Relaxed structures: RhCo3PtAg

In RhCo3PtAg, one Ag atom in 6 was replaced by Cu or In. All runs used one cell of 36 atoms, in which the atoms and the lattice relaxed.

RhCo3PtAg (Cm), spin-polarized, relaxed in r2SCAN:
{"group": "Cm", "cell": {"a": 8.747, "b": 2.71, "c": 7.498, "beta": 114.0}, "sites": [["Ag", "2a", 0.3338, 0, 0.1698], ["Co", "2a", 0.1708, 0.5, 0.3573], ["Co", "2a", 0.3311, 0, 0.657], ["Co", "2a", 0.4965, 0.5, 0.9824], ["Pt", "2a", 0.169, 0.5, 0.8278], ["Rh", "2a", 0.4988, 0.5, 0.5056]]}

RhCo3PtAg (Cm), spin-polarized, relaxed in PBEsol:
{"group": "Cm", "cell": {"a": 8.608, "b": 2.655, "c": 7.525, "beta": 114.3}, "sites": [["Ag", "2a", 0.3343, 0, 0.1694], ["Co", "2a", 0.1713, 0.5, 0.3536], ["Co", "2a", 0.3319, 0, 0.661], ["Co", "2a", 0.4961, 0.5, 0.9842], ["Pt", "2a", 0.1658, 0.5, 0.8282], ["Rh", "2a", 0.0006, 0, 0.5036]]}

Cu substituting for Ag in RhCo3PtAg (Cm), 1 in 6, spin-polarized, relaxed in r2SCAN:
36
Lattice="0 8.1095 0 -1.3018 4.0547 -6.8001 -8.7408 0 -0.0827" pbc="T T T"
Co -9.929 4.055 -6.836
Cu -7.617 4.055 -5.701
Ag -3.266 5.403 -5.666
Ag -7.668 6.725 -5.71
Ag -3.283 8.109 -5.675
Ag -7.668 9.494 -5.71
Ag -3.266 10.816 -5.666
Co -5.321 4.055 -4.478
Co -0.876 2.812 -4.437
Co -0.876 5.298 -4.437
Co -5.286 6.721 -4.446
Co -0.903 8.109 -4.394
Co -5.286 9.498 -4.446
Rh -7.264 2.721 -3.444
Rh -2.908 4.055 -3.368
Rh -7.264 5.389 -3.444
Rh -2.823 6.755 -3.403
Rh -7.188 8.109 -3.446
Rh -2.823 9.464 -3.403
Co -4.809 2.666 -2.397
Co -4.809 5.444 -2.397
Co -9.146 6.772 -2.406
Co -4.763 8.109 -2.399
Co -9.146 9.447 -2.406
Co -0.45 4.055 -2.27
Pt -6.719 1.331 -1.208
Pt -2.41 2.691 -1.184
Pt -6.739 4.055 -1.234
Pt -2.41 5.419 -1.184
Pt -6.719 6.778 -1.208
Pt -2.335 8.109 -1.198
Co -8.731 2.662 -0.224
Co -8.731 5.447 -0.224
Co -4.364 1.242 -0.067
Co -4.374 4.055 -0.147
Co -4.364 6.867 -0.067

Cu substituting for Ag in RhCo3PtAg (Cm), 1 in 6, spin-polarized, relaxed in PBEsol:
36
Lattice="0 7.9443 0 -1.2112 3.9722 -6.7986 -8.5986 0 0.0064" pbc="T T T"
Cu -7.458 3.972 -5.645
Ag -3.158 5.297 -5.643
Ag -7.461 6.59 -5.643
Ag -3.156 7.944 -5.645
Ag -7.461 9.298 -5.643
Ag -3.158 10.592 -5.643
Co -0.81 2.705 -4.456
Co -5.189 3.972 -4.49
Co -0.81 5.239 -4.456
Co -5.13 6.614 -4.405
Co -0.816 7.944 -4.406
Co -5.13 9.275 -4.405
Rh -7.075 2.666 -3.398
Rh -2.778 3.972 -3.371
Rh -7.075 5.278 -3.398
Rh -2.74 6.618 -3.376
Rh -7.056 7.944 -3.372
Rh -2.74 9.271 -3.376
Co -4.709 2.649 -2.322
Co -0.416 3.972 -2.296
Co -4.709 5.295 -2.322
Co -8.989 6.609 -2.29
Co -4.681 7.944 -2.304
Co -8.989 9.279 -2.29
Pt -2.368 2.645 -1.159
Pt -6.646 3.972 -1.163
Pt -2.368 5.299 -1.159
Pt -2.318 7.944 -1.165
Pt -6.628 1.312 -1.14
Pt -6.628 6.632 -1.14
Co -8.585 2.637 -0.094
Co -4.299 3.972 -0.082
Co -8.585 5.307 -0.094
Co -4.3 1.262 -0.035
Co -4.3 6.683 -0.035
Co -8.523 7.944 0.004

In substituting for Ag in RhCo3PtAg (Cm), 1 in 6, spin-polarized, relaxed in r2SCAN:
36
Lattice="0 8.162 0 -1.3056 4.081 -6.8517 -8.7824 0 -0.0795" pbc="T T T"
Ag -7.659 6.824 -5.762
Ag -7.659 9.5 -5.762
In -7.729 4.081 -5.736
Ag -3.284 5.445 -5.706
Ag -3.312 8.162 -5.702
Ag -3.284 10.879 -5.706
Co -0.947 2.648 -4.391
Co -5.28 4.081 -4.435
Co -0.947 5.514 -4.391
Co -5.298 6.792 -4.436
Co -0.909 8.162 -4.423
Co -5.298 9.532 -4.436
Rh -7.26 2.708 -3.467
Rh -7.26 5.454 -3.467
Rh -2.857 4.081 -3.414
Rh -2.897 6.805 -3.395
Rh -7.289 8.162 -3.44
Rh -2.897 9.519 -3.395
Co -9.215 4.081 -2.47
Co -9.192 1.392 -2.406
Co -4.811 2.728 -2.375
Co -4.811 5.434 -2.375
Co -9.192 6.77 -2.406
Co -4.813 8.162 -2.383
Pt -6.773 4.081 -1.268
Pt -6.762 1.365 -1.235
Pt -2.37 2.723 -1.198
Pt -2.37 5.439 -1.198
Pt -6.762 6.797 -1.235
Pt -2.354 8.162 -1.205
Co -8.75 2.755 -0.186
Co -4.375 4.081 -0.213
Co -8.75 5.407 -0.186
Co -8.811 8.162 -0.249
Co -4.332 1.307 -0.137
Co -4.332 6.855 -0.137

In substituting for Ag in RhCo3PtAg (Cm), 1 in 6, spin-polarized, relaxed in PBEsol:
36
Lattice="0 7.9884 0 -1.2163 3.9942 -6.8644 -8.6231 0 0.0045" pbc="T T T"
In -7.475 3.994 -5.688
Ag -3.176 5.327 -5.702
Ag -7.477 6.672 -5.7
Ag -3.173 7.988 -5.701
Ag -7.477 9.305 -5.7
Ag -3.176 10.65 -5.702
Co -0.859 2.64 -4.43
Co -5.111 3.994 -4.409
Co -0.859 5.349 -4.43
Co -5.142 6.664 -4.424
Co -0.839 7.988 -4.429
Co -5.142 9.312 -4.424
Rh -7.081 2.653 -3.405
Rh -2.766 3.994 -3.41
Rh -7.081 5.335 -3.405
Rh -2.776 6.658 -3.405
Rh -7.087 7.988 -3.4
Rh -2.776 9.319 -3.405
Co -4.714 2.661 -2.315
Co -9.02 3.994 -2.334
Co -4.714 5.327 -2.315
Co -9.02 6.658 -2.322
Co -4.715 7.988 -2.313
Co -9.02 9.319 -2.322
Pt -6.664 1.335 -1.172
Pt -2.338 2.665 -1.184
Pt -6.661 3.994 -1.184
Pt -2.338 5.324 -1.184
Pt -6.664 6.653 -1.172
Pt -2.353 7.988 -1.179
Co -4.276 1.354 -0.131
Co -8.61 2.668 -0.105
Co -4.29 3.994 -0.124
Co -8.61 5.32 -0.105
Co -4.276 6.634 -0.131
Co -8.634 7.988 -0.112
